Relaxed structures: CaNiO

In CaNiO, a fraction x of the Ni atoms was replaced by Co. Every composition used one cell of 12 atoms with 4 of these sites, and the atoms and the lattice relaxed.

CaNiO (P42/mmc), relaxed in PBEsol:
{"group": "P4_2/mmc", "cell": {"a": 3.59, "c": 6.553}, "sites": [["Ca", "2e", 0, 0, 0.25], ["Ni", "2b", 0.5, 0.5, 0], ["O", "2c", 0, 0.5, 0]]}

CaCoO (P42/mmc), spin-polarized, relaxed in PBEsol:
{"group": "P4_2/mmc", "cell": {"a": 3.558, "c": 6.647}, "sites": [["Ca", "2e", 0, 0, 0.25], ["Co", "2b", 0.5, 0.5, 0], ["O", "2c", 0, 0.5, 0]]}
